TiSn3S7Te (P3m1)

TiSn3S7Te was modelled from HfSn3S7Te (P3m1; itself made from SnS2 by substitution) by replacing Hf by Ti.

The geometry is from r2SCAN+rVV10 (VASP, 500 eV cutoff) under symmetry constraints. Single-point runs followed with the hybrid HSE06 (VASP). Values from rev-vdW-DF2 (VASP) follow a separate relaxation.

Computing times, on virtual CPUs of a shared Intel Xeon server
Method | k-points | One run
r2SCAN+rVV10 (VASP) | 10×10×2 | 3.9 min on 8 CPUs
rev-vdW-DF2 (VASP) | 10×10×2 | 1.8 min on 8 CPUs
HSE06 (VASP) | 10×10×2 | 56 min on 16 CPUs
One run is the wall time to compute the 12-atom cell from scratch, at fixed geometry with those k-points, plus any analysis of its bands, orbitals and charges, which differs between methods. HSE06 (VASP) takes its exact exchange from every second k-point along each axis.

The formation energy's elemental references include the S8 molecule. HSE06 tends to make a metal's bands too wide and its moments too large, so a GGA is often nearer to measurement. The density of states is a broadened average over interpolated bands, and can be 20% or more from the value at the Fermi level itself.

Trigonal, P3m1 (No. 156), with a = 3.653 Å, c = 24.138 Å
S 1c (2/3, 1/3, 0.3893), 1b (1/3, 2/3, 0.1144), 1a (0, 0, 0.9925), 1c (2/3, 1/3, 0.8674), 1b (1/3, 2/3, 0.6226), 1a (0, 0, 0.5143), 1a (0, 0, 0.7458)
Sn 1b (1/3, 2/3, 0.3288), 1c (2/3, 1/3, 0.0531), 1b (1/3, 2/3, 0.8064)
Te 1a (0, 0, 0.2467)
Ti 1c (2/3, 1/3, 0.5686)

Property | Method and value
Formation energy (eV/atom) | r2SCAN+rVV10 gives −0.712, rev-vdW-DF2 gives −0.641
Volume per atom (Å³) | r2SCAN+rVV10 gives 23.25, rev-vdW-DF2 gives 23.09
Density of states within 0.4 eV of E_F (states/eV per atom) | r2SCAN+rVV10 gives 0.27, HSE06 gives 0.17, rev-vdW-DF2 gives 0.36

It has no band gap in r2SCAN+rVV10. It has none in HSE06 either.